Relaxed structures: Mo2Se3Te

One point defect at a time was put into Mo2Se3Te: Se vacancy (site 1 of 3); Se vacancy (site 3 of 3); Mo-on-Te antisite. The perfect cell has 24 atoms. Its lattice was held, and the atoms relaxed.

A neutral Se vacancy (site 1 of 3) in Mo2Se3Te (R3m), 24-atom cell, relaxed in r2SCAN+rVV10 (VASP):
{"group": "R3m", "cell": {"a": 6.739, "c": 40.054}, "sites": [["Mo", "3a", 0, 0, 0.1617], ["Mo", "3a", 0, 0, 0.669], ["Mo", "9b", 0.0002, 0.5001, 0.6691], ["Mo", "9b", 0.172, 0.344, 0.4955], ["Se", "3a", 0, 0, 0.2949], ["Se", "3a", 0, 0, 0.3767], ["Se", "9b", 0.0001, 0.5001, 0.7885], ["Se", "9b", 0.0007, 0.5004, 0.3768], ["Se", "9b", 0.1667, 0.3335, 0.6282], ["Te", "3a", 0, 0, 0.8762], ["Te", "9b", 0.169, 0.338, 0.2082]]}

A neutral Se vacancy (site 1 of 3) in Mo2Se3Te (R3m), 24-atom cell, relaxed in rev-vdW-DF2 (VASP):
{"group": "R3m", "cell": {"a": 6.728, "c": 39.68}, "sites": [["Mo", "3a", 0, 0, 0.1617], ["Mo", "3a", 0, 0, 0.6688], ["Mo", "9b", 0.0003, 0.5001, 0.669], ["Mo", "9b", 0.1724, 0.3449, 0.4956], ["Se", "3a", 0, 0, 0.294], ["Se", "3a", 0, 0, 0.3773], ["Se", "9b", 0.0008, 0.5004, 0.3774], ["Se", "9b", 0.1667, 0.3334, 0.6272], ["Se", "9b", 0.1668, 0.3336, 0.1211], ["Te", "3a", 0, 0, 0.8774], ["Te", "9b", 0.1688, 0.3377, 0.209]]}

A neutral Se vacancy (site 3 of 3) in Mo2Se3Te (R3m), 24-atom cell, relaxed in r2SCAN+rVV10 (VASP):
{"group": "R3m", "cell": {"a": 6.739, "c": 40.054}, "sites": [["Mo", "3a", 0, 0, 0.1686], ["Mo", "3a", 0, 0, 0.6622], ["Mo", "9b", 0.0001, 0.5001, 0.6623], ["Mo", "9b", 0.1693, 0.3385, 0.502], ["Se", "3a", 0, 0, 0.2885], ["Se", "3a", 0, 0, 0.795], ["Se", "9b", 0.0018, 0.5009, 0.8762], ["Se", "9b", 0.1672, 0.3343, 0.6217], ["Se", "9b", 0.1694, 0.3388, 0.128], ["Te", "3a", 0, 0, 0.3759], ["Te", "9b", 0.0003, 0.5001, 0.3759]]}

A neutral Se vacancy (site 3 of 3) in Mo2Se3Te (R3m), 24-atom cell, relaxed in rev-vdW-DF2 (VASP):
{"group": "R3m", "cell": {"a": 6.728, "c": 39.68}, "sites": [["Mo", "3a", 0, 0, 0.1686], ["Mo", "3a", 0, 0, 0.6623], ["Mo", "9b", 0.0002, 0.5001, 0.6625], ["Mo", "9b", 0.1698, 0.3397, 0.5019], ["Se", "3a", 0, 0, 0.2879], ["Se", "3a", 0, 0, 0.7938], ["Se", "9b", 0.0016, 0.5008, 0.8768], ["Se", "9b", 0.1673, 0.3346, 0.6211], ["Se", "9b", 0.1694, 0.3387, 0.1272], ["Te", "3a", 0, 0, 0.3769], ["Te", "9b", 0.0003, 0.5002, 0.3769]]}

A neutral Mo-on-Te antisite in Mo2Se3Te (R3m), 24-atom cell, spin-polarized, relaxed in r2SCAN+rVV10 (VASP):
{"group": "R3m", "cell": {"a": 6.739, "c": 40.054}, "sites": [["Mo", "3a", 0, 0, 0.1638], ["Mo", "3a", 0, 0, 0.6668], ["Mo", "3a", 0, 0, 0.8772], ["Mo", "9b", 0.1668, 0.3336, 0.001], ["Mo", "9b", 0.1742, 0.3483, 0.4967], ["Se", "3a", 0, 0, 0.2936], ["Se", "3a", 0, 0, 0.3756], ["Se", "3a", 0, 0, 0.7877], ["Se", "9b", 0.0018, 0.5009, 0.3751], ["Se", "9b", 0.1667, 0.3334, 0.1234], ["Se", "9b", 0.169, 0.338, 0.6265], ["Te", "9b", 0.0023, 0.5011, 0.8775]]}

A neutral Mo-on-Te antisite in Mo2Se3Te (R3m), 24-atom cell, spin-polarized, relaxed in rev-vdW-DF2 (VASP):
{"group": "R3m", "cell": {"a": 6.728, "c": 39.68}, "sites": [["Mo", "3a", 0, 0, 0.1638], ["Mo", "3a", 0, 0, 0.6667], ["Mo", "3a", 0, 0, 0.8769], ["Mo", "9b", 0.1668, 0.3335, 0.001], ["Mo", "9b", 0.1755, 0.3511, 0.4969], ["Se", "3a", 0, 0, 0.2928], ["Se", "3a", 0, 0, 0.3763], ["Se", "3a", 0, 0, 0.7866], ["Se", "9b", 0.0018, 0.5009, 0.3758], ["Se", "9b", 0.1667, 0.3334, 0.1228], ["Se", "9b", 0.1694, 0.3388, 0.6255], ["Te", "9b", 0.0021, 0.501, 0.8786]]}
